Relaxed structures: BiSbS3

Biaxial strain was applied to BiSbS3 in the (001) plane. Positive strain is tensile. Indices refer to the conventional cell of the ordered crystal (C2). The atoms and the rest of the lattice relaxed, so that the only stress is the imposed one.

BiSbS3 (C2), relaxed in r2SCAN+D4 (VASP):
{"group": "C2", "cell": {"a": 9.881, "b": 7.896, "c": 6.942, "beta": 104.8}, "sites": [["Bi", "4c", 0.1871, 0.362, 0.4616], ["S", "2a", 0, 0.3931, 0], ["S", "2b", 0, 0.5884, 0.5], ["S", "4c", 0.159, 0.9681, 0.1983], ["S", "4c", 0.16, 0.0615, 0.7118], ["Sb", "4c", 0.1762, 0.6177, 0.9565]]}

BiSbS3 (C2), +1% biaxial strain in the (001) plane, relaxed in PBEsol (VASP):
{"group": "C2", "cell": {"a": 10.007, "b": 7.519, "c": 6.885, "beta": 106.92}, "sites": [["Bi", "4c", 0.1809, 0.347, 0.4549], ["S", "2a", 0, 0.4002, 0], ["S", "2b", 0, 0.5912, 0.5], ["S", "4c", 0.1545, 0.0549, 0.7103], ["S", "4c", 0.1581, 0.9684, 0.1977], ["Sb", "4c", 0.176, 0.634, 0.9516]]}

BiSbS3 (C2), +1% biaxial strain in the (001) plane, relaxed in r2SCAN+D4 (VASP):
{"group": "C2", "cell": {"a": 9.978, "b": 7.981, "c": 6.927, "beta": 104.63}, "sites": [["Bi", "4c", 0.1863, 0.3646, 0.4613], ["S", "2a", 0, 0.3934, 0], ["S", "2b", 0, 0.5869, 0.5], ["S", "4c", 0.1614, 0.9685, 0.1983], ["S", "4c", 0.1627, 0.0611, 0.7121], ["Sb", "4c", 0.1749, 0.6157, 0.9563]]}

BiSbS3 (C2), +2% biaxial strain in the (001) plane, relaxed in PBEsol (VASP):
{"group": "C2", "cell": {"a": 10.104, "b": 7.593, "c": 6.867, "beta": 106.83}, "sites": [["Bi", "4c", 0.1806, 0.3492, 0.4548], ["S", "2a", 0, 0.4002, 0], ["S", "2b", 0, 0.5884, 0.5], ["S", "4c", 0.1574, 0.0552, 0.7101], ["S", "4c", 0.1605, 0.9696, 0.1975], ["Sb", "4c", 0.1746, 0.6317, 0.9511]]}

BiSbS3 (C2), +2% biaxial strain in the (001) plane, relaxed in r2SCAN+D4 (VASP):
{"group": "C2", "cell": {"a": 10.076, "b": 8.06, "c": 6.914, "beta": 104.54}, "sites": [["Bi", "4c", 0.1855, 0.3665, 0.4612], ["S", "2a", 0, 0.3937, 0], ["S", "2b", 0, 0.585, 0.5], ["S", "4c", 0.1638, 0.9692, 0.1979], ["S", "4c", 0.1655, 0.0609, 0.7119], ["Sb", "4c", 0.1734, 0.614, 0.9562]]}

BiSbS3 (C2), +3% biaxial strain in the (001) plane, relaxed in PBEsol (VASP):
{"group": "C2", "cell": {"a": 10.203, "b": 7.668, "c": 6.853, "beta": 106.75}, "sites": [["Bi", "4c", 0.1802, 0.3514, 0.4547], ["S", "2a", 0, 0.3999, 0], ["S", "2b", 0, 0.5858, 0.5], ["S", "4c", 0.1606, 0.0554, 0.71], ["S", "4c", 0.1631, 0.9709, 0.1972], ["Sb", "4c", 0.1729, 0.6294, 0.9506]]}

BiSbS3 (C2), +3% biaxial strain in the (001) plane, relaxed in r2SCAN+D4 (VASP):
{"group": "C2", "cell": {"a": 10.175, "b": 8.139, "c": 6.903, "beta": 104.5}, "sites": [["Bi", "4c", 0.1846, 0.3686, 0.4612], ["S", "2a", 0, 0.3941, 0], ["S", "2b", 0, 0.5835, 0.5], ["S", "4c", 0.1664, 0.9694, 0.1971], ["S", "4c", 0.1683, 0.0608, 0.7116], ["Sb", "4c", 0.1719, 0.6124, 0.9562]]}

BiSbS3 (C2), +3% biaxial strain in the (001) plane, other dimensions held, relaxed in PBEsol (VASP):
{"group": "C2", "cell": {"a": 10.205, "b": 7.668, "c": 6.923, "beta": 107.48}, "sites": [["Bi", "4c", 0.1808, 0.3516, 0.4565], ["S", "2a", 0, 0.4015, 0], ["S", "2b", 0, 0.5847, 0.5], ["S", "4c", 0.1601, 0.0552, 0.7078], ["S", "4c", 0.1626, 0.9707, 0.1949], ["Sb", "4c", 0.1739, 0.6293, 0.9519]]}

BiSbS3 (C2), +3% biaxial strain in the (001) plane, other dimensions held, relaxed in r2SCAN+D4 (VASP):
{"group": "C2", "cell": {"a": 10.175, "b": 8.139, "c": 6.954, "beta": 105.2}, "sites": [["Bi", "4c", 0.1854, 0.3687, 0.4632], ["S", "2a", 0, 0.3946, 0], ["S", "2b", 0, 0.5825, 0.5], ["S", "4c", 0.1658, 0.9697, 0.1943], ["S", "4c", 0.1676, 0.0609, 0.7091], ["Sb", "4c", 0.1725, 0.6122, 0.9575]]}
